Relaxed structures: Rh2ZnB

In Rh2ZnB, a fraction x of the Rh atoms was replaced by Co. Every composition used one cell of 16 atoms with 8 of these sites, and the atoms and the lattice relaxed.

Rh2ZnB (P21/m), relaxed in r2SCAN:
{"group": "P2_1/m", "cell": {"a": 2.903, "b": 5.673, "c": 5.922, "beta": 104.18}, "sites": [["B", "2e", 0.2871, 0.25, 0.5739], ["Rh", "4f", 0.1453, 0.0001, 0.291], ["Zn", "2e", 0.498, 0.75, 0.9961]]}

Rh2ZnB (P21/m), relaxed in PBEsol:
{"group": "P2_1/m", "cell": {"a": 2.876, "b": 5.652, "c": 5.919, "beta": 104.05}, "sites": [["B", "2e", 0.287, 0.25, 0.5736], ["Rh", "4f", 0.1456, 0.0007, 0.2915], ["Zn", "2e", 0.4983, 0.75, 0.9966]]}

Co3Rh5Zn4B4 (P1), relaxed in PBEsol:
16
Lattice="-5.6036 0.0014 0 -1.3995 -5.7141 -0.0017 -2.8018 0.0024 5.5068" pbc="T T T"
Rh -5.608 -1.651 0.017
Co -2.797 -1.744 0.002
Zn -5.569 -5.704 1.4
Zn -2.834 -5.7 1.4
B -5.606 -3.339 1.432
B -2.796 -3.307 1.4
Rh -5.602 -1.704 2.748
Rh -2.802 -1.716 2.71
Co -7.007 -3.981 2.754
Co -4.199 -3.981 2.756
Zn -8.381 -5.672 4.082
Zn -5.626 -5.671 4.082
B -6.976 -2.431 4.138
B -4.231 -2.447 4.141
Rh -7 -4.013 5.486
Rh -4.204 -4.048 5.487

CoRhZnB (P21), relaxed in r2SCAN:
{"group": "P2_1", "cell": {"a": 2.814, "b": 5.464, "c": 5.854, "beta": 103.91}, "sites": [["B", "2a", 0.2903, 0.7569, 0.5807], ["Co", "2a", 0.151, 0.5005, 0.3018], ["Rh", "2a", 0.149, 0.9958, 0.2978], ["Zn", "2a", 0.4983, 0.2467, 0.9966]]}

CoRhZnB (P21), relaxed in PBEsol:
{"group": "P2_1", "cell": {"a": 2.783, "b": 5.447, "c": 5.868, "beta": 103.72}, "sites": [["B", "2a", 0.2903, 0.2435, 0.5805], ["Co", "2a", 0.1513, 0.498, 0.3029], ["Rh", "2a", 0.1492, 0.0056, 0.2986], ["Zn", "2a", 0.499, 0.7529, 0.9979]]}

Co7RhZn4B4 (P1), relaxed in PBEsol:
16
Lattice="-5.3324 0.0014 0.0001 -1.3317 -5.6378 0.0056 -2.6663 -0.005 5.3146" pbc="T T T"
Co -5.339 -1.734 0.03
Co -2.66 -1.736 0.028
B -5.284 -3.227 1.309
B -2.711 -3.238 1.306
Zn -3.974 -0.032 1.304
Zn -1.358 -0.032 1.307
Co -5.323 -1.701 2.635
Co -2.676 -1.729 2.634
Rh -6.661 -3.961 2.705
Co -4 -3.902 2.689
B -4.003 -2.386 3.983
B -6.663 -2.33 4.011
Zn -6.698 -0.021 4.018
Zn -3.967 -0.026 4.019
Co -6.666 -3.906 5.3
Co -3.997 -3.895 5.274

Co2ZnB (P21/m), relaxed in r2SCAN:
{"group": "P2_1/m", "cell": {"a": 2.661, "b": 5.263, "c": 5.751, "beta": 103.37}, "sites": [["B", "2e", 0.2893, 0.75, 0.5784], ["Co", "4f", 0.1535, 0.5049, 0.3072], ["Zn", "2e", 0.4991, 0.25, 0.9983]]}

Co2ZnB (P21/m), relaxed in PBEsol:
{"group": "P2_1/m", "cell": {"a": 2.63, "b": 5.259, "c": 5.767, "beta": 103.18}, "sites": [["B", "2e", 0.2896, 0.75, 0.579], ["Co", "4f", 0.1538, 0.507, 0.3077], ["Zn", "2e", 0.4999, 0.25, 0.9998]]}
